Relaxed structures: TiPd2Zn3

In TiPd2Zn3, every Ti atom was replaced by Sc, Zr or Nb. Each began in the structure of TiPd2Zn3, and the atoms and the lattice relaxed within its symmetry.

TiPd2Zn3 (P4mm), spin-polarized, relaxed in HSE06:
{"group": "P4mm", "cell": {"a": 3.167, "c": 8.848}, "sites": [["Pd", "1a", 0, 0, 0.3405], ["Pd", "1b", 0.5, 0.5, 0.8328], ["Ti", "1a", 0, 0, 0], ["Zn", "1a", 0, 0, 0.6681], ["Zn", "1b", 0.5, 0.5, 0.1815], ["Zn", "1b", 0.5, 0.5, 0.4992]]}

ScPd2Zn3 (P4mm), relaxed in PBEsol:
{"group": "P4mm", "cell": {"a": 3.24, "c": 8.608}, "sites": [["Pd", "1a", 0, 0, 0.345], ["Pd", "1b", 0.5, 0.5, 0.8218], ["Sc", "1a", 0, 0, 0.9983], ["Zn", "1a", 0, 0, 0.6595], ["Zn", "1b", 0.5, 0.5, 0.1955], ["Zn", "1b", 0.5, 0.5, 0.5021]]}

ScPd2Zn3 (P4mm), relaxed in HSE06:
{"group": "P4mm", "cell": {"a": 3.266, "c": 8.832}, "sites": [["Pd", "1a", 0, 0, 0.3444], ["Pd", "1b", 0.5, 0.5, 0.8235], ["Sc", "1a", 0, 0, 0.9964], ["Zn", "1a", 0, 0, 0.6612], ["Zn", "1b", 0.5, 0.5, 0.197], ["Zn", "1b", 0.5, 0.5, 0.4995]]}

ZrPd2Zn3 (P4mm), unstable to distortion according to a learned potential, relaxed in PBEsol:
{"group": "P4mm", "cell": {"a": 3.143, "c": 9.193}, "sites": [["Pd", "1a", 0, 0, 0.3536], ["Pd", "1b", 0.5, 0.5, 0.8063], ["Zn", "1a", 0, 0, 0.6569], ["Zn", "1b", 0.5, 0.5, 0.2016], ["Zn", "1b", 0.5, 0.5, 0.502], ["Zr", "1a", 0, 0, 0.0017]]}

ZrPd2Zn3 (P4mm), unstable to distortion according to a learned potential, relaxed in HSE06:
{"group": "P4mm", "cell": {"a": 3.195, "c": 9.265}, "sites": [["Pd", "1a", 0, 0, 0.3529], ["Pd", "1b", 0.5, 0.5, 0.8096], ["Zn", "1a", 0, 0, 0.6598], ["Zn", "1b", 0.5, 0.5, 0.1999], ["Zn", "1b", 0.5, 0.5, 0.4995], ["Zr", "1a", 0, 0, 0.0004]]}

NbPd2Zn3 (P4mm), relaxed in PBEsol:
{"group": "P4mm", "cell": {"a": 2.859, "c": 10.595}, "sites": [["Nb", "1a", 0, 0, 0.0077], ["Pd", "1a", 0, 0, 0.3437], ["Pd", "1b", 0.5, 0.5, 0.8206], ["Zn", "1a", 0, 0, 0.6646], ["Zn", "1b", 0.5, 0.5, 0.1869], ["Zn", "1b", 0.5, 0.5, 0.4986]]}

NbPd2Zn3 (P4mm), relaxed in HSE06:
{"group": "P4mm", "cell": {"a": 2.88, "c": 10.836}, "sites": [["Nb", "1a", 0, 0, 0.0086], ["Pd", "1a", 0, 0, 0.3414], ["Pd", "1b", 0.5, 0.5, 0.8236], ["Zn", "1a", 0, 0, 0.6703], ["Zn", "1b", 0.5, 0.5, 0.185], ["Zn", "1b", 0.5, 0.5, 0.4931]]}

ZrPd2Zn3 (P4mm), held on the lattice of TiPd2Zn3, relaxed in r2SCAN:
{"group": "P4mm", "cell": {"a": 3.183, "c": 8.595}, "sites": [["Pd", "1a", 0, 0, 0.3507], ["Pd", "1b", 0.5, 0.5, 0.8086], ["Zn", "1a", 0, 0, 0.6572], ["Zn", "1b", 0.5, 0.5, 0.1993], ["Zn", "1b", 0.5, 0.5, 0.5023], ["Zr", "1a", 0, 0, 0.004]]}

ZrPd2Zn3 (P4mm), held on the lattice of TiPd2Zn3, relaxed in PBEsol:
{"group": "P4mm", "cell": {"a": 3.176, "c": 8.479}, "sites": [["Pd", "1a", 0, 0, 0.3494], ["Pd", "1b", 0.5, 0.5, 0.8108], ["Zn", "1a", 0, 0, 0.6578], ["Zn", "1b", 0.5, 0.5, 0.1981], ["Zn", "1b", 0.5, 0.5, 0.5025], ["Zr", "1a", 0, 0, 0.0036]]}

ZrPd2Zn3 (P4mm), held on the lattice of TiPd2Zn3, relaxed in HSE06:
{"group": "P4mm", "cell": {"a": 3.167, "c": 8.852}, "sites": [["Pd", "1a", 0, 0, 0.3514], ["Pd", "1b", 0.5, 0.5, 0.8096], ["Zn", "1a", 0, 0, 0.6584], ["Zn", "1b", 0.5, 0.5, 0.1987], ["Zn", "1b", 0.5, 0.5, 0.5014], ["Zr", "1a", 0, 0, 0.0025]]}
